Cubic ZnSnN2 from first principles

ZnSnN2 was derived from ZnGeN2 (R3m; itself made from GaAs by substitution) by replacing Ge by Sn, then rearranging the Zn and Sn atoms into a pattern of space group F-43m.

Structure relaxed by PBE in the program VASP. Relaxed separately: the machine-learned potential PET-OMAD-S.

Computing times, on virtual CPUs of a shared server
Method | k-points | One run
PBE (VASP) | 5×5×5 | 5.1 min on 1 CPU
PET-OMAD-S | n/a | under 1 s on 1 CPU
One run is the wall time to compute the 16-atom cell from scratch, at fixed geometry with those k-points, plus any analysis of its bands, orbitals and charges, which differs between methods.

Cubic, F-43m (No. 216), with a = 9.662 Å
N 4d (1/4, 1/4, 3/4), 24f (0, 0, 0.246), 4c (1/4, 1/4, 1/4)
Zn 16e (0.132, 0.132, 0.868)
Sn 16e (0.120, 0.120, 0.380)

Zn has 4 N at 1.98 to 2.11 Å; Sn has 4 N at 2.09 to 2.17 Å.

At 0 K, PET-OMAD-S finds no imaginary vibration at the zone centre. In PBE another ordering, of space group P-4m2, lies 104 meV/atom lower.

Formation energy (eV/atom): PBE gives 0.155, PET-OMAD-S gives 0.027
Volume per atom (Å³): PBE gives 14.10, PET-OMAD-S gives 13.53
Bulk modulus (GPa): PET-OMAD-S gives 135

It has no band gap in PBE.

A sample of this composition has been made, with a cell that fits P63mc (Senabulya et al., 2016).